Relaxed structures: Ti2SSe3

In Ti2SSe3, every Ti atom was replaced by Zr, Mo or Hf. Each began in the structure of Ti2SSe3, and the atoms and the lattice relaxed within its symmetry.

Zr2SSe3 (P-1), relaxed in r2SCAN+rVV10:
{"group": "P-1", "cell": {"a": 6.677, "b": 7.521, "c": 7.522, "alpha": 60.03, "beta": 89.26, "gamma": 72.88}, "sites": [["S", "2i", 0.2224, 0.5079, 0.8675], ["Se", "2i", 0.2495, 0.9982, 0.8732], ["Se", "2i", 0.2513, 0.997, 0.3736], ["Se", "2i", 0.252, 0.4981, 0.3734], ["Zr", "2i", 0.001, 0.7462, 0.0002], ["Zr", "2i", 0.0033, 0.7477, 0.5031]]}

Zr2SSe3 (P-1), relaxed in rVV10:
{"group": "P-1", "cell": {"a": 6.676, "b": 7.584, "c": 7.585, "alpha": 60.04, "beta": 88.82, "gamma": 72.26}, "sites": [["S", "2i", 0.2255, 0.5055, 0.867], ["Se", "2i", 0.2549, 0.9953, 0.8731], ["Se", "2i", 0.2566, 0.9943, 0.3732], ["Se", "2i", 0.2576, 0.4948, 0.3732], ["Zr", "2i", 0.0021, 0.746, 0.0002], ["Zr", "2i", 0.005, 0.747, 0.5036]]}

Mo2SSe3 (P-1), relaxed in r2SCAN+rVV10:
{"group": "P-1", "cell": {"a": 6.499, "b": 6.743, "c": 6.802, "alpha": 92.42, "beta": 103.77, "gamma": 118.81}, "sites": [["Mo", "2i", 0.2258, 0.6918, 0.0122], ["Mo", "2i", 0.2781, 0.3086, 0.9877], ["S", "2i", 0.4906, 0.3621, 0.7373], ["Se", "2i", 0.0115, 0.88, 0.7834], ["Se", "2i", 0.019, 0.6455, 0.2862], ["Se", "2i", 0.4899, 0.1196, 0.2189]]}

Mo2SSe3 (P-1), relaxed in rVV10:
{"group": "P-1", "cell": {"a": 6.6, "b": 6.851, "c": 6.856, "alpha": 71.7, "beta": 76.15, "gamma": 61.21}, "sites": [["Mo", "2i", 0.0305, 0.6918, 0.9869], ["Mo", "2i", 0.4661, 0.3076, 0.0128], ["S", "2i", 0.1348, 0.3479, 0.2669], ["Se", "2i", 0.1368, 0.8672, 0.2203], ["Se", "2i", 0.3643, 0.1325, 0.7773], ["Se", "2i", 0.3673, 0.661, 0.7074]]}

Hf2SSe3 (P-1), relaxed in rVV10:
{"group": "P-1", "cell": {"a": 6.678, "b": 7.524, "c": 7.525, "alpha": 60.04, "beta": 89.05, "gamma": 72.65}, "sites": [["Hf", "2i", 0.0012, 0.7462, 0.0001], ["Hf", "2i", 0.003, 0.7477, 0.5031], ["S", "2i", 0.2237, 0.507, 0.867], ["Se", "2i", 0.2534, 0.9962, 0.8734], ["Se", "2i", 0.2548, 0.9952, 0.3736], ["Se", "2i", 0.2557, 0.4964, 0.3734]]}

Hf2SSe3 (P-1), held on the lattice of Ti2SSe3, relaxed in r2SCAN+rVV10:
{"group": "P-1", "cell": {"a": 6.57, "b": 7.002, "c": 7.005, "alpha": 60.03, "beta": 74.62, "gamma": 73.61}, "sites": [["Hf", "2i", 0.0007, 0.7473, 0.9999], ["Hf", "2i", 0.0027, 0.2503, 0.4975], ["S", "2i", 0.2378, 0.3715, 0.1306], ["Se", "2i", 0.2651, 0.8673, 0.1248], ["Se", "2i", 0.2654, 0.3672, 0.6251], ["Se", "2i", 0.2667, 0.867, 0.6255]]}

Hf2SSe3 (P-1), held on the lattice of Ti2SSe3, relaxed in rVV10:
{"group": "P-1", "cell": {"a": 6.608, "b": 7.069, "c": 7.07, "alpha": 60.16, "beta": 74.62, "gamma": 72.16}, "sites": [["Hf", "2i", 0.0014, 0.7473, 0.9998], ["Hf", "2i", 0.0031, 0.2502, 0.4972], ["S", "2i", 0.2406, 0.3636, 0.1341], ["Se", "2i", 0.27, 0.359, 0.6285], ["Se", "2i", 0.2704, 0.8592, 0.1276], ["Se", "2i", 0.2724, 0.8581, 0.6291]]}
